Hexagonal La2Cu9Ni3As7 from first principles

The starting structure is that of La2Cu9Mn3As7 (P-6), with Mn replaced by Ni.

VASP relaxed the atoms and the lattice in PBE, with PBE PAW potentials (Ni_pv, Cu, As, La), a 520 eV cutoff, Gaussian smearing of 0.1 eV and 3×3×7 k-points along the computed cell's own vectors. The spins are collinear and spin–orbit coupling is left out, so no moment has an orbital part. An atom's moment is the part within a sphere round it, so the atoms' moments needn't add up to the cell's.

Computing times, on virtual CPUs of a shared server
Method | k-points | Work | Runs | Total CPU time
PBE (VASP) | 3×3×7 | 1 cell of 21 atoms, relaxed | 6 | 7.7 h
A total includes any relaxation, mostly from another method's geometry, and further runs for band edges, spin states, other properties or references, whose cells and meshes can differ.

A machine-learned potential finds that the relaxed structure, once disturbed, distorts and gains about 7 meV per atom or more. The PBE formation energy is against the pure elements, each relaxed by the same method, and has no fitted corrections. In a test on known compounds, such values lay typically 0.05 eV per atom from measured enthalpies, and over 0.18 in one case of ten. It doesn't show whether the crystal is stable against other compounds.

The crystal is hexagonal (P-6). Its 21-atom cell in POSCAR format:
La2Cu9Ni3As7
1.0
9.7854 0 0
-4.8927 8.4744 0
0 0 4.038
Ni Cu As La
3 9 7 2
Direct
0.393 0.8469 0.5
0.1531 0.5461 0.5
0.4539 0.607 0.5
0.3833 0.0878 0
0.9122 0.2955 0
0.7045 0.6167 0
0.6143 0.8253 0
0.1747 0.789 0
0.211 0.3857 0
0.7491 0.0419 0.5
0.9581 0.7072 0.5
0.2928 0.2509 0.5
0.6275 0.0772 0
0.9228 0.5503 0
0.4497 0.3725 0
0.7386 0.7774 0.5
0.2226 0.9612 0.5
0.0388 0.2614 0.5
0.3333 0.6667 0
0 0 0
0.6667 0.3333 0.5

Spin moments in μB, in the same order of atoms:
PBE: 0.00 0.00 0.00 0.00 0.00 0.00 0.00 0.00 0.00 0.00 0.00 0.00 0.00 0.00 0.00 0.00 0.00 0.00 0.00 0.00 0.00

Property | Method and value
Net spin moment of the 21-atom cell | PBE gives 0.00 μB
Formation energy | PBE gives −0.300 eV/atom
Volume | PBE gives 15.95 Å³ per atom

In PBE the state given has no atom with a moment of 0.1 μB or more, and no gap or one of under 0.1 eV. Its spins started with sizes of 1.5 μB on Ni. The crystal was first relaxed from a start with parallel spins, and one other pattern of signs was then tried at that geometry. That ended with much the same moments as the first. An order that wasn't tried may lie lower. The relaxation kept the symmetry of the atoms and their starting spins. Any distortions of under 0.02 Å were then averaged out.